Crystal record: Li6CuCrF12 (R-3)

The starting structure is that of Li3CuF6 (R-3), with the Cu on one of its sites replaced by Cr.

VASP relaxed the atoms and the lattice in PBE+U, with PBE PAW potentials (Li_sv, F, Cr_pv, Cu), a 520 eV cutoff, Gaussian smearing of 0.05 eV, U = 3.7 eV on Cr d and 4×4×4 k-points along the computed cell's own vectors. r2SCAN was run once at that geometry, with no U, from the same starting spins. Its potential for Cr has the 3p shell in the core. The spins are collinear and spin–orbit coupling is left out, so no moment has an orbital part. An atom's moment is the part within a sphere round it, so the atoms' moments needn't add up to the cell's. In a test, such moments on V to Ni lay typically 0.2 to 0.4 μB from measured ordered moments. In a test, a search of spin orders like the one below ended with antiparallel spins for three in four known antiferromagnets, and with parallel ones for seven in eight ferromagnets.

Computing times, on virtual CPUs of a shared server
Method | k-points | Work | Runs | Total CPU time
PBE+U (VASP) | 4×4×4 | 1 cell of 20 atoms, relaxed | 5 | 72 min
r2SCAN (VASP) | 4×4×4 | 1 cell of 20 atoms, fixed geometry | 1 | 1.8 h
A total includes any relaxation, mostly from another method's geometry, and further runs for band edges, spin states, other properties or references, whose cells and meshes can differ.

The PBE+U formation energy is against the pure elements, each relaxed by the same method but with no U on Cr. It includes the fitted corrections of Wang et al. (2021) that the Materials Project uses: −0.462 eV for each F and −1.999 eV for each Cr. In a test on known compounds, such values lay typically 0.05 eV per atom from measured enthalpies, and over 0.18 in one case of ten. It doesn't show whether the crystal is stable against other compounds.

The crystal is trigonal, R-3 (No. 148, hexagonal axes), with a = 8.563 Å, c = 10.084 Å. These and the sites are of the conventional cell, and the computed one has 20 atoms.

Element | Site | Position | Spin moment in PBE+U (μB) | Spin moment in r2SCAN (μB)
Li | 18f | 0.4045, 0.1100, 0.0442 | 0.00 | 0.00
F | 18f | 0.2017, 0.1778, 0.1036 | 0.00 | 0.00
F | 18f | 0.0204, 0.1852, 0.3808 | −0.14 | −0.13
Cr | 3a | 0, 0, 0 | 2.90 | 2.83
Cu | 3b | 0, 0, 1/2 | −1.06 | −1.12

Property | Method and value
Net spin moment of the 20-atom cell | PBE+U gives 1.00 μB, r2SCAN gives 1.00 μB
Formation energy | PBE+U gives −2.894 eV/atom
Volume | PBE+U gives 10.67 Å³ per atom

In PBE+U the state given has antiparallel spins that don't cancel, and a gap at the computed k-points. Its spins started with sizes of 4 μB on Cr and 1 μB on Cu. The crystal was first relaxed from a start with parallel spins, and one other pattern of signs was then tried at that geometry. That lay 5 meV per atom of Cr or Cu below the first state, so it was relaxed in its turn and is the one given. The first had parallel spins, with a net moment of 5.00 μB for this cell. So small a difference leaves the true order open. The relaxation kept the symmetry of the atoms and their starting spins. Any distortions of under 0.02 Å were then averaged out.